Relaxed structures: LaOBiTe2

Films of LaOBiTe2 with (110) faces were cut to different thicknesses. Each has the bulk's composition, and bare surfaces. Indices refer to the conventional cell of the ordered crystal (Cmme). On the tetragonal axes of the simpler crystal in which O and Te aren't told apart, (110) is of the type {100}. The in-plane lattice was held at the bulk's, and all atoms relaxed.

LaOBiTe2 (P4/nmm), relaxed in r2SCAN:
{"group": "P4/nmm", "origin": 2, "cell": {"a": 4.298, "c": 16.026}, "sites": [["Bi", "2c", 0.25, 0.25, 0.1396], ["La", "2c", 0.25, 0.25, 0.5712], ["O", "2b", 0.25, 0.75, 0.5], ["Te", "2c", 0.25, 0.25, 0.3176], ["Te", "2c", 0.25, 0.25, 0.9039]]}

LaOBiTe2 (P4/nmm), relaxed in PBEsol:
{"group": "P4/nmm", "origin": 2, "cell": {"a": 4.251, "c": 15.731}, "sites": [["Bi", "2c", 0.25, 0.25, 0.1368], ["La", "2c", 0.25, 0.25, 0.572], ["O", "2b", 0.25, 0.75, 0.5], ["Te", "2c", 0.25, 0.25, 0.3181], ["Te", "2c", 0.25, 0.25, 0.9088]]}

The (110) surface of LaOBiTe2 (P4/nmm), 4.2 Å film, relaxed in r2SCAN:
10
Lattice="4.2983 0 0 0 16.0299 0 0 0 15.1227" pbc="T T F"
Te 0.005 5.301 4.888
Bi 0.005 2.97 6.413
Te 0.005 12.678 6.702
O 2.155 8.84 7.116
La 2.155 6.599 7.228
La 0.005 9.431 7.895
O 0.005 7.19 8.006
Te 2.155 3.352 8.421
Bi 2.155 13.06 8.709
Te 2.155 10.729 10.234

The (110) surface of LaOBiTe2 (P4/nmm), 4.2 Å film, relaxed in PBEsol:
10
Lattice="4.2513 0 0 0 15.7356 0 0 0 15.1227" pbc="T T F"
Te 0.005 5.211 4.908
Bi 0.005 2.896 6.444
Te 0.006 12.452 6.675
O 2.131 8.693 7.121
La 2.131 6.459 7.228
La 0.005 9.276 7.894
O 0.005 7.043 8.002
Te 2.131 3.284 8.448
Bi 2.131 12.839 8.679
Te 2.131 10.524 10.214

The (110) surface of LaOBiTe2 (P4/nmm), 6.4 Å film, relaxed in r2SCAN:
15
Lattice="4.2983 0 0 0 16.0299 0 0 0 17.2455" pbc="T T F"
Te 0.007 14.42 6.342
Bi 0.008 1.334 6.382
O 2.156 8.492 6.642
La 0.007 9.384 6.707
Te 0.007 4.803 7.246
Te 2.156 1.497 8.623
La 2.156 7.036 8.623
O 0.007 8.247 8.623
Te 2.156 11.274 8.623
Bi 2.156 14.308 8.623
Te 0.008 4.803 10
La 0.007 9.384 10.539
O 2.156 8.492 10.603
Bi 0.007 1.334 10.863
Te 0.007 14.42 10.904

The (110) surface of LaOBiTe2 (P4/nmm), 6.4 Å film, relaxed in PBEsol:
15
Lattice="4.2513 0 0 0 15.7356 0 0 0 17.2455" pbc="T T F"
Bi 0.008 1.35 6.381
Te 0.007 14.136 6.356
O 2.133 8.328 6.66
La 0.007 9.237 6.729
Te 0.007 4.66 7.252
Te 2.133 1.505 8.623
La 2.133 6.903 8.623
O 0.007 8.075 8.623
Te 2.133 11.047 8.623
Bi 2.133 14.086 8.623
Te 0.008 4.66 9.993
La 0.007 9.237 10.516
O 2.133 8.328 10.585
Bi 0.006 1.35 10.865
Te 0.007 14.136 10.89

The (110) surface of LaOBiTe2 (P4/nmm), 8.5 Å film, relaxed in r2SCAN:
20
Lattice="4.2983 0 0 0 16.0299 0 0 0 19.3682" pbc="T T F"
Te 0.009 5.26 6.167
Te 0.009 13.311 6.219
Bi 0.009 2.505 6.443
O 2.158 8.702 6.74
La 0.009 9.653 6.984
Bi 2.158 13.735 8.216
Te 2.158 1.583 8.3
La 2.158 7.032 8.357
O 0.009 8.142 8.661
Te 2.158 11.056 9.187
Te 0.009 4.974 10.181
O 2.158 7.888 10.707
La 0.009 8.998 11.011
Te 0.009 14.447 11.068
Bi 0.009 2.295 11.152
La 2.158 6.377 12.384
O 0.009 7.328 12.628
Bi 2.158 13.525 12.925
Te 2.158 2.719 13.149
Te 2.158 10.769 13.201

The (110) surface of LaOBiTe2 (P4/nmm), 8.5 Å film, relaxed in PBEsol:
20
Lattice="4.2513 0 0 0 15.7356 0 0 0 19.3682" pbc="T T F"
Te 0.009 5.108 6.228
Te 0.009 13.132 6.306
Bi 0.008 2.372 6.536
O 2.135 8.609 6.772
La 0.009 9.564 7.041
Bi 2.135 13.55 8.315
Te 2.134 1.451 8.418
La 2.134 6.926 8.362
O 0.009 8.01 8.673
Te 2.135 10.854 9.262
Te 0.009 4.882 10.106
O 2.135 7.726 10.695
La 0.009 8.809 11.006
Te 0.009 14.285 10.951
Bi 0.008 2.185 11.053
La 2.134 6.171 12.327
O 0.009 7.127 12.596
Bi 2.135 13.363 12.833
Te 2.134 2.603 13.062
Te 2.135 10.628 13.141
